Relaxed structures: Ag2HgGeS2Se2

In Ag2HgGeS2Se2, one Hg atom in 4 was replaced by Al, Ga or Au. All runs used one cell of 32 atoms, in which the atoms and the lattice relaxed.

Ag2HgGeS2Se2 (C2), relaxed in PBEsol:
{"group": "C2", "cell": {"a": 12.919, "b": 5.718, "c": 5.772, "beta": 115.96}, "sites": [["Ag", "4c", 0.2478, 0.0158, 0.2861], ["Ge", "2b", 0, 0.9814, 0.5], ["Hg", "2a", 0, 0.4761, 0], ["S", "4c", 0.1132, 0.767, 0.376], ["Se", "4c", 0.1297, 0.2228, 0.8452]]}

Al substituting for Hg in Ag2HgGeS2Se2 (C2), 1 in 4, spin-polarized, relaxed in r2SCAN:
32
Lattice="-2.5149 5.6829 5.1295 -2.5149 -5.6829 5.1295 13.2817 0 0.2768" pbc="T T T"
Ag 2.638 0.014 1.494
S 7.115 1.412 1.939
S 0.581 -1.351 1.957
Ge -1.166 -0.11 2.609
Ge 5.305 2.78 2.674
S 3.534 1.535 3.276
S 10.332 -1.313 3.479
Ag 1.551 -2.859 3.716
Ag 8.231 0.029 3.732
Ag 1.54 3.031 3.727
Se -0.484 -4.478 4.309
Se -0.374 1.252 4.415
Se 6.225 -1.547 4.553
Se 5.959 4.283 4.59
Hg -2.515 -3.021 5.129
Hg -2.515 2.645 5.129
Al 4.126 -5.626 5.268
Hg 4.126 -0.064 5.268
Se 2.292 4.283 5.946
Se 2.027 -1.547 5.983
Se 8.626 1.252 6.121
Se 8.736 -4.478 6.226
Ag 6.701 -2.859 6.82
Ag 0.021 0.029 6.804
Ag 6.712 3.031 6.809
S -2.08 -1.313 7.056
S 4.718 1.535 7.26
Ge 9.418 -0.11 7.927
Ge 2.947 2.78 7.862
S 7.671 -1.351 8.579
S 1.137 1.412 8.597
Ag 5.614 0.014 9.042

Al substituting for Hg in Ag2HgGeS2Se2 (C2), 1 in 4, spin-polarized, relaxed in PBEsol:
32
Lattice="-2.5136 5.6722 5.1217 -2.5136 -5.6722 5.1217 13.0152 0 0.1491" pbc="T T T"
Ag 2.576 0.011 1.455
S 6.996 1.408 1.876
S 0.591 -1.363 1.958
Ge -1.165 -0.102 2.601
Ge 5.182 2.77 2.61
S 3.398 1.519 3.214
S 10.053 -1.319 3.333
Ag 8.011 0.017 3.649
Ag 1.472 -2.864 3.709
Ag 1.464 2.987 3.711
Se -0.506 -4.453 4.326
Se -0.398 1.261 4.43
Se 6.072 -1.532 4.487
Se 5.832 4.271 4.52
Hg -2.514 -2.961 5.122
Hg -2.514 2.688 5.122
Al 3.994 -5.618 5.196
Hg 3.994 -0.041 5.196
Se 1.916 -1.532 5.905
Se 2.156 4.271 5.873
Se 8.386 1.261 5.962
Se 8.494 -4.453 6.067
Ag 6.516 -2.864 6.684
Ag -0.023 0.017 6.743
Ag 6.524 2.987 6.681
S -2.065 -1.319 7.06
S 4.59 1.519 7.178
Ge 9.153 -0.102 7.791
Ge 2.806 2.77 7.782
S 7.397 -1.363 8.434
S 0.992 1.408 8.517
Ag 5.412 0.011 8.938

Ga substituting for Hg in Ag2HgGeS2Se2 (C2), 1 in 4, spin-polarized, relaxed in r2SCAN:
32
Lattice="-2.5237 5.7082 5.1504 -2.5237 -5.7082 5.1504 13.2226 0 0.2259" pbc="T T T"
Ag 2.621 0.014 1.491
S 0.56 -1.346 1.966
S 7.067 1.448 1.95
Ge -1.192 -0.106 2.608
Ge 5.283 2.781 2.667
S 3.519 1.538 3.276
S 10.249 -1.314 3.434
Ag 1.535 -2.867 3.711
Ag 8.169 0.058 3.736
Ag 1.518 3.022 3.742
Se -0.49 -4.485 4.335
Se -0.404 1.259 4.413
Se 6.181 -1.572 4.524
Se 5.941 4.261 4.548
Hg -2.524 -3.012 5.15
Hg -2.524 2.682 5.15
Ga 4.088 -5.674 5.263
Hg 4.088 -0.09 5.263
Se 1.994 -1.572 6.003
Se 2.235 4.261 5.978
Se 8.579 1.259 6.114
Se 8.665 -4.485 6.191
Ag 6.64 -2.867 6.816
Ag 0.007 0.058 6.79
Ag 6.657 3.022 6.785
S -2.074 -1.314 7.093
S 4.656 1.538 7.251
Ge 9.368 -0.106 7.919
Ge 2.893 2.781 7.859
S 7.615 -1.346 8.561
S 1.109 1.448 8.576
Ag 5.554 0.014 9.036

Ga substituting for Hg in Ag2HgGeS2Se2 (C2), 1 in 4, spin-polarized, relaxed in PBEsol:
32
Lattice="-2.5202 5.6944 5.1407 -2.5202 -5.6944 5.1407 12.9595 0 0.1056" pbc="T T T"
Ag 2.562 0.012 1.448
S 6.952 1.439 1.892
S 0.574 -1.356 1.964
Ge -1.191 -0.099 2.601
Ge 5.159 2.771 2.603
S 3.386 1.52 3.214
S 9.975 -1.323 3.296
Ag 1.461 -2.867 3.7
Ag 7.956 0.042 3.659
Ag 1.446 2.979 3.723
Se -0.508 -4.456 4.348
Se -0.425 1.269 4.427
Se 6.032 -1.556 4.464
Se 5.817 4.248 4.487
Hg -2.52 -2.955 5.141
Hg -2.52 2.723 5.141
Ga 3.96 -5.661 5.194
Hg 3.96 -0.063 5.194
Se 1.887 -1.556 5.923
Se 2.103 4.248 5.9
Se 8.427 -4.456 6.039
Se 8.344 1.269 5.96
Ag 6.458 -2.867 6.687
Ag -0.036 0.042 6.728
Ag 6.473 2.979 6.664
S -2.056 -1.323 7.091
S 4.534 1.52 7.174
Ge 9.11 -0.099 7.786
Ge 2.76 2.771 7.784
S 7.346 -1.356 8.423
S 0.967 1.439 8.495
Ag 5.357 0.012 8.939

Au substituting for Hg in Ag2HgGeS2Se2 (C2), 1 in 4, relaxed in r2SCAN:
32
Lattice="-2.5478 5.7621 5.1929 -2.5478 -5.7621 5.1929 13.0397 0 0.0763" pbc="T T T"
Au 6.52 -0.001 0.038
Ag 2.577 -0.003 1.47
S 0.498 -1.34 1.947
S 6.908 1.563 1.947
Ge -1.257 -0.112 2.601
Ge 5.18 2.793 2.624
S 10.02 -1.34 3.298
S 3.436 1.541 3.251
Ag 8.003 0.121 3.645
Ag 1.529 -2.814 3.688
Ag 1.457 3.014 3.801
Se -0.474 -4.499 4.365
Se 6.075 -1.589 4.438
Se -0.463 1.244 4.411
Se 5.866 4.198 4.404
Hg -2.548 -3.057 5.193
Hg 3.972 -0.146 5.231
Hg -2.548 2.695 5.193
Se 1.869 -1.589 6.024
Se 8.418 -4.499 6.097
Se 8.407 1.244 6.051
Se 2.078 4.198 6.058
Ag 6.487 3.014 6.661
Ag 6.415 -2.814 6.774
Ag -0.059 0.121 6.817
S -2.075 -1.34 7.164
S 4.508 1.541 7.211
Ge 2.764 2.793 7.838
Ge 9.201 -0.112 7.861
S 7.446 -1.34 8.515
S 1.036 1.563 8.515
Ag 5.367 -0.003 8.992

Au substituting for Hg in Ag2HgGeS2Se2 (C2), 1 in 4, relaxed in PBEsol:
32
Lattice="-2.537 5.7047 5.1595 -2.537 -5.7047 5.1595 12.8888 0 0.0291" pbc="T T T"
Ag 2.541 0.001 1.463
S 6.899 1.504 1.916
S 0.521 -1.332 1.952
Ge -1.261 -0.1 2.579
Ge 5.166 2.761 2.6
S 9.842 -1.331 3.221
S 3.384 1.516 3.21
Ag 1.468 -2.813 3.671
Ag 7.867 0.092 3.655
Ag 1.439 2.941 3.743
Se -0.479 -4.434 4.383
Se 5.976 -1.579 4.4
Se -0.471 1.266 4.395
Se 5.833 4.179 4.408
Au 3.907 -5.703 5.174
Hg -2.537 -2.964 5.16
Hg 3.907 -0.116 5.174
Hg -2.537 2.729 5.16
Se 1.839 -1.579 5.948
Se 1.982 4.179 5.94
Se 8.294 -4.434 5.965
Se 8.285 1.266 5.953
Ag 6.376 2.941 6.605
Ag 6.347 -2.813 6.677
Ag -0.052 0.092 6.693
S -2.027 -1.331 7.127
S 4.431 1.516 7.138
Ge 2.649 2.761 7.748
Ge 9.076 -0.1 7.769
S 7.294 -1.332 8.397
S 0.916 1.504 8.432
Ag 5.274 0.001 8.885
